Relaxed structures: Cd3ZnS3Se

One point defect at a time was put into Cd3ZnS3Se: Se-on-S antisite; Cd-on-Zn antisite; Cu interstitial. The perfect cell has 32 atoms. Its lattice was held, and the atoms relaxed.

A neutral Se-on-S antisite in Cd3ZnS3Se (R3m), 32-atom cell, relaxed in r2SCAN (VASP):
32
Lattice="0 9.4929 3.3764 8.2211 -4.7465 3.3764 8.2211 4.7465 -3.3764" pbc="T T T"
Se 8.221 4.729 -0.999
S 1.953 1.115 -0.784
S 6.264 1.148 -0.803
S 10.178 1.148 -0.803
S 14.49 1.115 -0.784
Cd 8.221 7.167 -0.053
Cd 4.12 0.043 0.036
Cd 12.322 0.043 0.036
Zn 8.221 0.095 -0.044
Cd 2.102 3.533 0.017
Cd 14.34 3.533 0.017
Cd 6.116 3.553 0.034
Cd 10.326 3.553 0.034
Cd 6.217 10.652 0.03
Cd 10.225 10.652 0.03
Se 8.221 0.012 2.409
Se 4.094 7.121 2.388
Se 12.348 7.121 2.388
S 4.112 0.129 2.574
S 12.33 0.129 2.574
S 2.178 3.503 2.558
S 6.047 3.473 2.573
S 10.395 3.473 2.573
S 14.264 3.503 2.558
Se 8.221 7.243 2.574
Zn 4.104 2.365 3.302
Zn 12.338 2.365 3.302
Cd 8.221 2.432 3.417
Cd 6.144 5.863 3.433
Cd 10.298 5.863 3.433
S 8.221 2.501 5.952
Zn 8.221 4.74 6.674

A neutral Se-on-S antisite in Cd3ZnS3Se (R3m), 32-atom cell, relaxed in PBEsol (VASP):
32
Lattice="0 9.4198 3.3508 8.1578 -4.7099 3.3508 8.1578 4.7099 -3.3508" pbc="T T T"
Se 8.158 4.692 -0.991
S 1.942 1.109 -0.777
S 6.211 1.142 -0.798
S 10.105 1.142 -0.798
S 14.373 1.109 -0.777
Cd 8.158 7.111 -0.052
Cd 4.089 0.042 0.038
Cd 12.227 0.042 0.038
Zn 8.158 0.098 -0.049
Cd 2.086 3.506 0.019
Cd 6.068 3.526 0.036
Cd 10.247 3.526 0.036
Cd 14.229 3.506 0.019
Cd 6.17 10.57 0.031
Cd 10.146 10.57 0.031
Se 8.158 0.011 2.391
Se 4.062 7.066 2.37
Se 12.253 7.066 2.37
S 2.157 3.479 2.538
S 14.159 3.479 2.538
S 4.081 0.123 2.554
S 12.235 0.123 2.554
S 6.005 3.448 2.553
S 10.311 3.448 2.553
S 0 7.187 2.556
Se 8.158 7.184 2.555
Zn 4.072 2.347 3.272
Zn 12.244 2.347 3.272
Cd 8.158 2.411 3.392
Cd 6.096 5.817 3.41
Cd 10.22 5.817 3.41
Zn 8.158 4.705 6.618

A neutral Cd-on-Zn antisite in Cd3ZnS3Se (R3m), 32-atom cell, relaxed in r2SCAN (VASP):
{"group": "R3m", "cell": {"a": 16.442, "c": 10.129}, "sites": [["Cd", "3a", 0, 0, 0.007], ["Cd", "9b", 0.0863, 0.1726, 0.6609], ["Cd", "9b", 0.1649, 0.0824, 0.3347], ["Cd", "18c", 0.082, 0.4121, 0.6631], ["S", "9b", 0.088, 0.176, 0.4108], ["S", "9b", 0.1696, 0.0848, 0.0849], ["S", "18c", 0.0893, 0.4125, 0.4128], ["Se", "3a", 0, 0, 0.7478], ["Se", "9b", 0.0016, 0.5008, 0.765], ["Zn", "9b", 0.0001, 0.5, 0.0069]]}

A neutral Cd-on-Zn antisite in Cd3ZnS3Se (R3m), 32-atom cell, relaxed in PBEsol (VASP):
{"group": "R3m", "cell": {"a": 16.316, "c": 10.052}, "sites": [["Cd", "3a", 0, 0, 0.0072], ["Cd", "9b", 0.0863, 0.1726, 0.6608], ["Cd", "9b", 0.1648, 0.0824, 0.3344], ["Cd", "18c", 0.0822, 0.4121, 0.6631], ["S", "9b", 0.0878, 0.1756, 0.4108], ["S", "9b", 0.1695, 0.0847, 0.0847], ["S", "18c", 0.0891, 0.4127, 0.4129], ["Se", "3a", 0, 0, 0.7481], ["Se", "9b", 0.0016, 0.5008, 0.7649], ["Zn", "9b", 0.0001, 0.5, 0.0074]]}

A neutral Cu interstitial in Cd3ZnS3Se (R3m), 32-atom cell, relaxed in r2SCAN (VASP):
33
Lattice="0 9.4929 3.3764 8.2211 -4.7465 3.3764 8.2211 4.7465 -3.3764" pbc="T T T"
Se 8.165 4.73 -0.965
S 4.089 4.816 -0.775
S 10.369 8.208 -0.783
S 8.222 11.965 -0.779
S 1.918 1.077 -0.743
S 6.259 1.077 -0.743
S 12.31 4.84 -0.728
Cd 4.089 0.014 0.044
Cd 10.211 3.433 -0.014
Cd 14.408 3.433 -0.014
Zn 4.089 7.01 0
Cd 10.212 10.606 0.045
Cd 12.31 0.03 0.072
Cd 2.085 3.486 0.06
Cd 6.092 3.486 0.06
Cd 8.235 7.138 0.069
Cd 6.254 10.646 0.112
Cu 12.31 4.537 1.64
Se 8.234 -0.016 2.412
Se 12.31 7.044 2.421
Se 4.089 7.08 2.435
S 6.029 3.462 2.593
S 10.392 3.469 2.591
S 14.227 3.469 2.591
S 8.176 7.218 2.598
S 10.143 10.528 2.584
S 14.477 10.528 2.584
Zn 4.089 2.385 3.301
Zn 8.197 9.446 3.331
Cd 8.163 2.392 3.446
Cd 6.187 5.859 3.422
Cd 10.145 5.9 3.488
Zn 8.201 4.699 6.708

A neutral Cu interstitial in Cd3ZnS3Se (R3m), 32-atom cell, relaxed in PBEsol (VASP):
33
Lattice="0 9.4198 3.3508 8.1578 -4.7099 3.3508 8.1578 4.7099 -3.3508" pbc="T T T"
Se 8.105 4.692 -0.957
S 4.057 4.773 -0.768
S 5.97 8.149 -0.778
S 10.286 8.15 -0.78
S 8.156 11.866 -0.772
S 1.908 1.071 -0.742
S 6.206 1.071 -0.742
S 12.215 4.799 -0.725
Cd 4.057 0.014 0.041
Cd 10.141 3.41 -0.007
Cd 14.289 3.41 -0.007
Zn 4.057 6.961 -0.009
Cd 10.132 10.526 0.047
Cd 12.215 0.037 0.077
Cd 2.067 3.459 0.059
Cd 6.047 3.459 0.059
Cd 8.179 7.079 0.072
Cd 6.198 10.559 0.105
Cu 12.215 4.507 1.641
Se 8.168 -0.018 2.394
Se 4.057 7.025 2.417
Se 12.215 6.997 2.402
S 5.986 3.44 2.571
S 10.303 3.439 2.572
S 8.116 7.156 2.579
S 10.069 10.452 2.564
S 14.361 10.452 2.564
Zn 4.057 2.363 3.275
Zn 8.133 9.373 3.301
Cd 8.093 2.369 3.423
Cd 6.14 5.816 3.398
Cd 10.074 5.849 3.456
Zn 8.139 4.663 6.652
